Crystal record: Li2RuIrNi2Ga2 (P-4m2)

Li2RuIrNi2Ga2 was derived from MgIrNiGa (F-43m) by replacing Mg by Li, then making a 1 + 1 superlattice of Ir and Ru (001) planes.

The geometry is from r2SCAN (VASP, 520 eV cutoff) under symmetry constraints. Single-point runs followed with the hybrid HSE06 (VASP) and RPA@r2SCAN (VASP). Values from PBEsol (VASP) follow a separate relaxation.

Computing times, on virtual CPUs of a shared AMD EPYC server
Method | k-points | One run
r2SCAN (VASP) | 9×9×6 | not given
r2SCAN (GPAW) | 9×9×6 | 1.9 min on 8 CPUs
PBEsol (VASP) | 9×9×6 | not given
M11-L (VASP) | 9×9×6 | not given
SCAN (GPAW) | 9×9×6 | 4.7 min on 4 CPUs
HSE06 (VASP) | 8×8×6 | not given
RPA@r2SCAN (VASP) | n/a | not given
One run is the wall time to compute the 8-atom cell from scratch, at fixed geometry with those k-points, plus any analysis of its bands, orbitals and charges, which differs between methods. HSE06 (VASP) takes its exact exchange from every second k-point along each axis. The RPA's time for a cell covers about twenty starts of its program, on the primitive cell and several k-meshes, which count as one run.

The properties listed below are for a state with no moment on Ni. The RPA's numerical error is about 5 meV per atom in a crystal with a clear gap and 15 in one without, or at times three times that, so it doesn't resolve smaller differences. Its formation energies count from magnetic elements whose own energies can be 0.1 to 0.2 eV per atom off. HSE06 tends to make a metal's bands too wide and its moments too large, so a GGA is often nearer to measurement. The density of states is a broadened average over interpolated bands, and can be 20% or more from the value at the Fermi level itself.

The crystal is tetragonal, P-4m2 (No. 115), with a = 4.094 Å, c = 5.781 Å. Its sites are Li 2g (0, 1/2, 0.247); Ni 1c (1/2, 1/2, 1/2), 1a (0, 0, 0); Ga 2g (1/2, 0, 0.253); Ru 1d (0, 0, 1/2); Ir 1b (1/2, 1/2, 0).

Method | Formation energy (eV/atom) | Volume per atom (Å³) | Density of states within 0.4 eV of E_F (states/eV per atom)
r2SCAN | −0.280 | 12.11 | 0.57
HSE06 | n/a | n/a | 0.33
PBEsol | −0.242 | 11.97 | 0.68
RPA@r2SCAN | −0.247 | n/a | n/a

It has no band gap in r2SCAN, and the states at the Fermi level are mainly Ru d and Ni d. It has none in HSE06 either.

At 0 K, the machine-learned potential SevenNet-l3i5 finds no imaginary vibration in a supercell of 64 atoms.